Relaxed structures: InAl3O6

In InAl3O6, every Al atom was replaced by Sc or Ga. Each began in the structure of InAl3O6, and the atoms and the lattice relaxed within its symmetry.

InAl3O6 (R-3), relaxed in r2SCAN (our DFT code):
{"group": "R-3", "cell": {"a": 5.048, "c": 13.661}, "sites": [["Al", "3b", 0, 0, 0.5], ["Al", "6c", 0, 0, 0.3078], ["In", "3a", 0, 0, 0], ["O", "18f", 0.024, 0.3044, 0.4105]]}

InAl3O6 (R-3), relaxed in PBEsol (our DFT code):
{"group": "R-3", "cell": {"a": 5.056, "c": 13.711}, "sites": [["Al", "3b", 0, 0, 0.5], ["Al", "6c", 0, 0, 0.3081], ["In", "3a", 0, 0, 0], ["O", "18f", 0.0235, 0.3039, 0.4105]]}

InAl3O6 (R-3), relaxed in LDA (Quantum ESPRESSO):
{"group": "R-3", "cell": {"a": 5.015, "c": 13.565}, "sites": [["Al", "3b", 0, 0, 0.5], ["Al", "6c", 0, 0, 0.3077], ["In", "3a", 0, 0, 0], ["O", "18f", 0.0223, 0.7189, 0.4105]]}

InAl3O6 (R-3), relaxed in AM05 (SIESTA):
{"group": "R-3", "cell": {"a": 5.081, "c": 13.769}, "sites": [["Al", "3b", 0, 0, 0.5], ["Al", "6c", 0, 0, 0.3084], ["In", "3a", 0, 0, 0], ["O", "18f", 0.0242, 0.3038, 0.4107]]}

InSc3O6 (R-3), relaxed in r2SCAN (our DFT code):
{"group": "R-3", "cell": {"a": 5.435, "c": 14.844}, "sites": [["In", "3a", 0, 0, 0], ["O", "18f", 0.0074, 0.7083, 0.5933], ["Sc", "3b", 0, 0, 0.5], ["Sc", "6c", 0, 0, 0.3005]]}

InSc3O6 (R-3), relaxed in PBEsol (our DFT code):
{"group": "R-3", "cell": {"a": 5.417, "c": 14.811}, "sites": [["In", "3a", 0, 0, 0], ["O", "18f", 0.0062, 0.2977, 0.5932], ["Sc", "3b", 0, 0, 0.5], ["Sc", "6c", 0, 0, 0.3009]]}

InSc3O6 (R-3), relaxed in LDA (Quantum ESPRESSO):
{"group": "R-3", "cell": {"a": 5.369, "c": 14.625}, "sites": [["In", "3a", 0, 0, 0], ["O", "18f", 0.0074, 0.2982, 0.5933], ["Sc", "3b", 0, 0, 0.5], ["Sc", "6c", 0, 0, 0.3003]]}

InSc3O6 (R-3), relaxed in AM05 (SIESTA):
{"group": "R-3", "cell": {"a": 5.443, "c": 14.881}, "sites": [["In", "3a", 0, 0, 0], ["O", "18f", 0.004, 0.7085, 0.5933], ["Sc", "3b", 0, 0, 0.5], ["Sc", "6c", 0, 0, 0.3008]]}

InGa3O6 (R-3), relaxed in r2SCAN (our DFT code):
{"group": "R-3", "cell": {"a": 5.2, "c": 14.032}, "sites": [["Ga", "3b", 0, 0, 0.5], ["Ga", "6c", 0, 0, 0.301], ["In", "3a", 0, 0, 0], ["O", "18f", 0.0101, 0.7086, 0.4101]]}

InGa3O6 (R-3), relaxed in PBEsol (our DFT code):
{"group": "R-3", "cell": {"a": 5.207, "c": 14.086}, "sites": [["Ga", "3b", 0, 0, 0.5], ["Ga", "6c", 0, 0, 0.302], ["In", "3a", 0, 0, 0], ["O", "18f", 0.0095, 0.7086, 0.41]]}

InGa3O6 (R-3), relaxed in AM05 (SIESTA):
{"group": "R-3", "cell": {"a": 5.245, "c": 14.222}, "sites": [["Ga", "3b", 0, 0, 0.5], ["Ga", "6c", 0, 0, 0.3028], ["In", "3a", 0, 0, 0], ["O", "18f", 0.0092, 0.2997, 0.4096]]}

InGa3O6 (R-3), held on the lattice of InAl3O6, relaxed in r2SCAN (our DFT code):
{"group": "R-3", "cell": {"a": 5.048, "c": 13.662}, "sites": [["Ga", "3b", 0, 0, 0.5], ["Ga", "6c", 0, 0, 0.2997], ["In", "3a", 0, 0, 0], ["O", "18f", 0.0082, 0.3032, 0.4122]]}

InGa3O6 (R-3), held on the lattice of InAl3O6, relaxed in PBEsol (our DFT code):
{"group": "R-3", "cell": {"a": 5.056, "c": 13.711}, "sites": [["Ga", "3b", 0, 0, 0.5], ["Ga", "6c", 0, 0, 0.3004], ["In", "3a", 0, 0, 0], ["O", "18f", 0.0076, 0.7048, 0.4122]]}

InGa3O6 (R-3), held on the lattice of InAl3O6, relaxed in AM05 (SIESTA):
{"group": "R-3", "cell": {"a": 5.081, "c": 13.769}, "sites": [["Ga", "3b", 0, 0, 0.5], ["Ga", "6c", 0, 0, 0.3005], ["In", "3a", 0, 0, 0], ["O", "18f", 0.0071, 0.3022, 0.4122]]}
